Relaxed structures: In2Al2BP5

In In2Al2BP5, a fraction x of the P atoms was replaced by As. Every composition used one cell of 10 atoms with 5 of these sites, and the atoms and the lattice relaxed.

In2Al2BAs2P3 (Cm), relaxed in PBEsol (VASP):
{"group": "Cm", "cell": {"a": 12.746, "b": 3.882, "c": 9.626, "beta": 117.97}, "sites": [["Al", "2a", 0.3149, 0.5, 0.2302], ["Al", "2a", 0.397, 0, 0.5849], ["As", "2a", 0.1806, 0, 0.5003], ["As", "2a", 0.2917, 0.5, 0.9654], ["B", "2a", 0.094, 0.5, 0.3846], ["In", "2a", 0.0096, 0, 0.0176], ["In", "2a", 0.1878, 0, 0.7759], ["P", "2a", 0.1175, 0.5, 0.196], ["P", "2a", 0.4293, 0, 0.3587], ["P", "2a", 0.4777, 0.5, 0.7365]]}

In2Al2BAs2P3 (Cm), relaxed in r2SCAN (VASP):
{"group": "Cm", "cell": {"a": 12.774, "b": 3.896, "c": 9.653, "beta": 117.92}, "sites": [["Al", "2a", 0.3148, 0.5, 0.2291], ["Al", "2a", 0.3968, 0, 0.5852], ["As", "2a", 0.1815, 0, 0.5025], ["As", "2a", 0.2922, 0.5, 0.9661], ["B", "2a", 0.0936, 0.5, 0.384], ["In", "2a", 0.0095, 0, 0.0169], ["In", "2a", 0.1883, 0, 0.7775], ["P", "2a", 0.1176, 0.5, 0.1953], ["P", "2a", 0.428, 0, 0.3583], ["P", "2a", 0.4775, 0.5, 0.7352]]}

In2Al2BAs3P2 (Cm), relaxed in PBEsol (VASP):
{"group": "Cm", "cell": {"a": 12.845, "b": 3.896, "c": 9.732, "beta": 118.1}, "sites": [["Al", "2a", 0.1162, 0.5, 0.4277], ["Al", "2a", 0.1777, 0, 0.7719], ["As", "2a", 0.0246, 0, 0.2686], ["As", "2a", 0.21, 0, 0.0385], ["As", "2a", 0.3774, 0, 0.7973], ["B", "2a", 0.4016, 0, 0.5991], ["In", "2a", 0.3097, 0.5, 0.2282], ["In", "2a", 0.4929, 0.5, 0.9829], ["P", "2a", 0.0688, 0.5, 0.6403], ["P", "2a", 0.3212, 0.5, 0.4955]]}

In2Al2BAs3P2 (Cm), relaxed in r2SCAN (VASP):
{"group": "Cm", "cell": {"a": 12.869, "b": 3.912, "c": 9.76, "beta": 118.07}, "sites": [["Al", "2a", 0.3217, 0.5, 0.2272], ["Al", "2a", 0.3846, 0, 0.5735], ["As", "2a", 0.1222, 0.5, 0.2012], ["As", "2a", 0.2908, 0.5, 0.9626], ["As", "2a", 0.4752, 0.5, 0.7303], ["B", "2a", 0.0976, 0.5, 0.3994], ["In", "2a", 0.0073, 0, 0.0161], ["In", "2a", 0.1908, 0, 0.7738], ["P", "2a", 0.1801, 0, 0.5068], ["P", "2a", 0.4297, 0, 0.3591]]}

In2Al2BAs4P (Cm), relaxed in PBEsol (VASP):
{"group": "Cm", "cell": {"a": 13.027, "b": 3.925, "c": 9.798, "beta": 118.3}, "sites": [["Al", "2a", 0.3164, 0.5, 0.2194], ["Al", "2a", 0.3847, 0, 0.5806], ["As", "2a", 0.1212, 0.5, 0.2003], ["As", "2a", 0.2893, 0.5, 0.9566], ["As", "2a", 0.4306, 0, 0.3603], ["As", "2a", 0.4777, 0.5, 0.7362], ["B", "2a", 0.1046, 0.5, 0.4017], ["In", "2a", 0.0055, 0, 0.0185], ["In", "2a", 0.1885, 0, 0.77], ["P", "2a", 0.1815, 0, 0.5063]]}

In2Al2BAs4P (Cm), relaxed in r2SCAN (VASP):
{"group": "Cm", "cell": {"a": 13.047, "b": 3.941, "c": 9.822, "beta": 118.27}, "sites": [["Al", "2a", 0.3162, 0.5, 0.2192], ["Al", "2a", 0.3854, 0, 0.5813], ["As", "2a", 0.121, 0.5, 0.1989], ["As", "2a", 0.29, 0.5, 0.958], ["As", "2a", 0.429, 0, 0.3596], ["As", "2a", 0.4773, 0.5, 0.7348], ["B", "2a", 0.1037, 0.5, 0.4001], ["In", "2a", 0.0056, 0, 0.0175], ["In", "2a", 0.189, 0, 0.7721], ["P", "2a", 0.1828, 0, 0.5086]]}

In2Al2BAs5 (Cm), relaxed in HSE06 (VASP):
{"group": "Cm", "cell": {"a": 13.132, "b": 3.971, "c": 9.87, "beta": 118.23}, "sites": [["Al", "2a", 0.1086, 0.5, 0.4173], ["Al", "2a", 0.1854, 0, 0.7802], ["As", "2a", 0.0211, 0, 0.2634], ["As", "2a", 0.0722, 0.5, 0.643], ["As", "2a", 0.2087, 0, 0.0392], ["As", "2a", 0.3175, 0.5, 0.4922], ["As", "2a", 0.3815, 0, 0.8047], ["B", "2a", 0.4002, 0, 0.6061], ["In", "2a", 0.3096, 0.5, 0.2208], ["In", "2a", 0.4952, 0.5, 0.9832]]}

In2Al2BAs5 (Cm), relaxed in PBEsol (VASP):
{"group": "Cm", "cell": {"a": 13.125, "b": 3.972, "c": 9.862, "beta": 118.28}, "sites": [["Al", "2a", 0.3149, 0.5, 0.2203], ["Al", "2a", 0.3914, 0, 0.5826], ["As", "2a", 0.1188, 0.5, 0.1961], ["As", "2a", 0.182, 0, 0.5063], ["As", "2a", 0.2906, 0.5, 0.9601], ["As", "2a", 0.4286, 0, 0.3574], ["As", "2a", 0.4789, 0.5, 0.7373], ["B", "2a", 0.1001, 0.5, 0.3945], ["In", "2a", 0.0046, 0, 0.0175], ["In", "2a", 0.1902, 0, 0.7778]]}

In2Al2BAs5 (Cm), relaxed in r2SCAN (VASP):
{"group": "Cm", "cell": {"a": 13.143, "b": 3.985, "c": 9.882, "beta": 118.24}, "sites": [["Al", "2a", 0.3147, 0.5, 0.2199], ["Al", "2a", 0.3917, 0, 0.5832], ["As", "2a", 0.1187, 0.5, 0.195], ["As", "2a", 0.183, 0, 0.5083], ["As", "2a", 0.2913, 0.5, 0.9613], ["As", "2a", 0.4272, 0, 0.357], ["As", "2a", 0.4786, 0.5, 0.736], ["B", "2a", 0.0994, 0.5, 0.3933], ["In", "2a", 0.0048, 0, 0.0166], ["In", "2a", 0.1906, 0, 0.7794]]}
